Relaxed structures: La2Se3

Films of La2Se3 with (0001) faces were cut to different thicknesses. Each has the bulk's composition, and bare surfaces. The in-plane lattice was held at the bulk's, and all atoms relaxed.

The (0001) surface of La2Se3 (R-3c), 6.5 Å film, relaxed in HSE06 (VASP):
10
Lattice="7.6198 0 0 -3.8099 6.5989 0 0 0 18.6639" pbc="T T F"
La 0 4.399 7.047
Se 2.448 0.16 7.604
Se 6.257 2.04 7.604
Se 2.725 4.399 7.604
La 0 0 9.332
La 3.81 2.2 9.332
Se 5.172 0.16 11.06
Se 1.362 2.04 11.06
Se 4.895 4.399 11.06
La 0 4.399 11.617

The (0001) surface of La2Se3 (R-3c), 6.5 Å film, relaxed in PBEsol (Quantum ESPRESSO):
10
Lattice="7.5778 0 0 -3.7889 6.5626 0 0 0 18.6639" pbc="T T F"
La 0 4.375 7.115
Se 2.426 0.172 7.625
Se 6.215 2.015 7.625
Se 2.725 4.375 7.625
La 0 0 9.332
La 3.789 2.188 9.332
Se 5.151 0.172 11.039
Se 1.362 2.015 11.039
Se 4.853 4.375 11.039
La 0 4.375 11.549

The (0001) surface of La2Se3 (R-3c), 6.5 Å film, relaxed in r2SCAN (VASP):
10
Lattice="7.6357 0 0 -3.8179 6.6127 0 0 0 18.6639" pbc="T T F"
La 0 4.408 7.044
Se 2.453 0.161 7.606
Se 6.27 2.044 7.606
Se 2.731 4.408 7.606
La 0 0 9.332
La 3.818 2.204 9.332
Se 5.183 0.161 11.058
Se 1.365 2.044 11.058
Se 4.905 4.408 11.058
La 0 4.408 11.62

The (0001) surface of La2Se3 (R-3c), 9.8 Å film, relaxed in HSE06 (VASP):
15
Lattice="7.6198 0 0 -3.8099 6.5989 0 0 0 21.9151" pbc="T T F"
Se 2.54 0 7.593
Se -1.27 2.2 7.593
Se 2.54 4.399 7.593
La 0 0 8.926
La 3.81 2.2 8.926
La 0 4.399 8.926
Se 5.08 0 10.958
Se 1.27 2.2 10.958
Se -2.54 4.399 10.958
La 0 0 12.989
La 3.81 2.2 12.989
La 0 4.399 12.989
Se 2.54 0 14.322
Se -1.27 2.2 14.322
Se 2.54 4.399 14.322

The (0001) surface of La2Se3 (R-3c), 9.8 Å film, relaxed in PBEsol (Quantum ESPRESSO):
15
Lattice="7.5778 0 0 -3.7889 6.5626 0 0 0 21.9151" pbc="T T F"
Se 2.526 0 7.639
Se -1.263 2.188 7.639
Se 2.526 4.375 7.639
La 0 0 8.966
La 3.789 2.188 8.966
La 0 4.375 8.966
Se 5.052 0 10.958
Se 1.263 2.188 10.958
Se -2.526 4.375 10.958
La 0 0 12.949
La 3.789 2.188 12.949
La 0 4.375 12.949
Se 2.526 0 14.276
Se -1.263 2.188 14.276
Se 2.526 4.375 14.276

The (0001) surface of La2Se3 (R-3c), 9.8 Å film, relaxed in r2SCAN (VASP):
15
Lattice="7.6357 0 0 -3.8179 6.6127 0 0 0 21.9151" pbc="T T F"
Se 2.545 0 7.588
Se -1.273 2.204 7.588
Se 2.545 4.408 7.588
La 0 0 8.925
La 3.818 2.204 8.925
La 0 4.408 8.925
Se 5.09 0 10.958
Se 1.273 2.204 10.958
Se -2.545 4.408 10.958
La 0 0 12.99
La 3.818 2.204 12.99
La 0 4.408 12.99
Se 2.545 0 14.327
Se -1.273 2.204 14.327
Se 2.545 4.408 14.327

The (0001) surface of La2Se3 (R-3c), 13.0 Å film, relaxed in HSE06 (VASP):
20
Lattice="7.6198 0 0 -3.8099 6.5989 0 0 0 25.1663" pbc="T T F"
Se 2.653 0.196 7.505
Se 6.124 2.2 7.505
Se 2.653 4.203 7.505
La 0 0 8.574
La 0 4.399 8.574
La 3.81 2.2 9.25
Se 0.96 2.2 10.735
Se -2.385 4.667 10.735
Se 1.425 6.331 10.735
La 0 0 12.583
La 0 4.399 12.583
Se -0.96 2.2 14.431
Se 2.385 4.667 14.431
Se -1.425 6.331 14.431
La 3.81 2.2 15.916
La 0 0 16.592
La 0 4.399 16.592
Se 4.967 0.196 17.662
Se 1.496 2.2 17.662
Se 4.967 4.203 17.662

The (0001) surface of La2Se3 (R-3c), 13.0 Å film, relaxed in PBEsol (Quantum ESPRESSO):
20
Lattice="7.5778 0 0 -3.7889 6.5626 0 0 0 25.1663" pbc="T T F"
Se 2.651 0.217 7.594
Se 6.064 2.188 7.594
Se 2.651 4.158 7.594
La 0 0 8.631
La 0 4.375 8.631
La 3.789 2.188 9.362
Se 0.931 2.188 10.747
Se -2.36 4.662 10.747
Se 1.429 6.275 10.747
La 0 0 12.583
La 0 4.375 12.583
Se -0.931 2.188 14.42
Se 2.36 4.662 14.42
Se -1.429 6.275 14.42
La 3.789 2.188 15.804
La 0 0 16.536
La 0 4.375 16.536
Se 4.926 0.217 17.572
Se 1.514 2.188 17.572
Se 4.926 4.158 17.572

The (0001) surface of La2Se3 (R-3c), 13.0 Å film, relaxed in r2SCAN (VASP):
20
Lattice="7.6357 0 0 -3.8179 6.6127 0 0 0 25.1663" pbc="T T F"
Se 2.659 0.198 7.497
Se 6.135 2.204 7.497
Se 2.659 4.211 7.497
La 0 0 8.565
La 0 4.408 8.565
La 3.818 2.204 9.255
Se 0.966 2.204 10.731
Se -2.392 4.674 10.731
Se 1.426 6.347 10.731
La 0 0 12.583
La 0 4.408 12.583
Se -0.966 2.204 14.435
Se 2.392 4.674 14.435
Se -1.426 6.347 14.435
La 3.818 2.204 15.912
La 0 0 16.601
La 0 4.408 16.601
Se 4.976 0.198 17.669
Se 1.501 2.204 17.669
Se 4.976 4.211 17.669
